Monoclinic Mo5Cu from first principles

This crystal was built from Mo5Ni (C2/m; itself made from Mo by substitution) by replacing Ni by Cu.

The geometry is from r2SCAN (our DFT code, 500 eV cutoff) under symmetry constraints. Single-point runs followed with the hybrid HSE06 (our DFT code). Values from PBEsol (our DFT code) and the machine-learned potential MACE-MPA-0 follow a separate relaxation.

Computing times, on virtual CPUs of a shared AMD EPYC server
Method | k-points | One run
r2SCAN (our DFT code) | 15×15×15 | 2.5 min on 2 CPUs
r2SCAN (VASP) | 15×15×15 | not given
PBEsol (our DFT code) | 15×15×15 | 2.1 min on 2 CPUs
r2SCAN+rVV10 (our DFT code) | 15×15×15 | 98 s on 2 CPUs
HSE06 (our DFT code) | 12×12×12 | 54 s on 16 CPUs
HSE12s (our DFT code) | 12×12×12 | 60 s on 16 CPUs
MACE-MPA-0 | n/a | under 1 s on 1 CPU
One run is the wall time to compute the 6-atom cell from scratch, at fixed geometry with those k-points, plus any analysis of its bands, orbitals and charges, which differs between methods.

A machine-learned potential finds that this structure, once disturbed, distorts and gains at least 167 meV per atom. HSE06 tends to make a metal's bands too wide and its moments too large, so a GGA is often nearer to measurement. The density of states is a broadened average over interpolated bands, and can be 20% or more from the value at the Fermi level itself.

The crystal is monoclinic (C2/m). Its primitive cell in fractional coordinates:
a, b, c = 2.592, 4.746, 7.838 Å; α, β, γ = 85.06°, 99.52°, 105.85°
Cu 0 0.5 0.5
Mo 0.3267 0.4769 0.1764
Mo 0 0 0
Mo 0.6733 0.5231 0.8236
Mo 0.3434 0.0287 0.6582
Mo 0.6566 0.9713 0.3418

At 0 K, PBEsol finds it unstable, with imaginary vibration at the zone centre (down to 69i cm⁻¹). In r2SCAN it is unstable against its elements.

Formation energy (eV/atom): r2SCAN gives 0.326, PBEsol gives 0.309, MACE-MPA-0 gives 0.306
Volume per atom (Å³): r2SCAN gives 15.23, PBEsol gives 14.93, MACE-MPA-0 gives 15.49
Density of states at E_F (states/eV per atom): r2SCAN gives 0.69, HSE06 gives 0.55, PBEsol gives 0.78
Highest phonon at Γ (cm⁻¹): PBEsol gives 250, MACE-MPA-0 gives 197

It has no band gap in r2SCAN, and the states at the Fermi level are mainly Mo d. It has none in HSE06 or HSE12s either. The force field EAM has no result, as it relaxes the crystal to another structure.